Computed properties of Sc4HgPb (P-6m2)

This crystal was derived from Sc4ZnPb (P-6m2; itself made from Zr2Al by substitution) by replacing Zn by Hg.

We optimised the atoms and lattice with plane-wave PBEsol in VASP, keeping the symmetry. For comparison we relaxed it with the machine-learned potential SevenNet-0.

Computing times, on virtual CPUs of a shared server
Method | k-points | One run
PBEsol (VASP) | 9×9×6 | 4.7 min on 1 CPU
SevenNet-0 | n/a | under 1 s on 1 CPU
One run is the wall time to compute the 6-atom cell from scratch, at fixed geometry with those k-points, plus any analysis of its bands, orbitals and charges, which differs between methods.

The density of states is a broadened average over interpolated bands, and can be 20% or more from the value at the Fermi level itself.

Hexagonal, P-6m2 (No. 187), with a = 4.989 Å, c = 6.159 Å
Sc 2i (2/3, 1/3, 0.251), 1b (0, 0, 1/2), 1c (1/3, 2/3, 0)
Hg 1d (1/3, 2/3, 1/2)
Pb 1a (0, 0, 0)

At 0 K, SevenNet-0 finds a vibration that is very soft or unstable.

Property | Method and value
Formation energy (eV/atom) | PBEsol gives −0.416, SevenNet-0 gives −0.376
Volume per atom (Å³) | PBEsol gives 22.12, SevenNet-0 gives 23.48
Bulk modulus (GPa) | SevenNet-0 gives 69
Density of states at E_F (states/eV per atom) | PBEsol gives 1.40

It has no band gap in PBEsol, and the states at the Fermi level are mainly Sc d.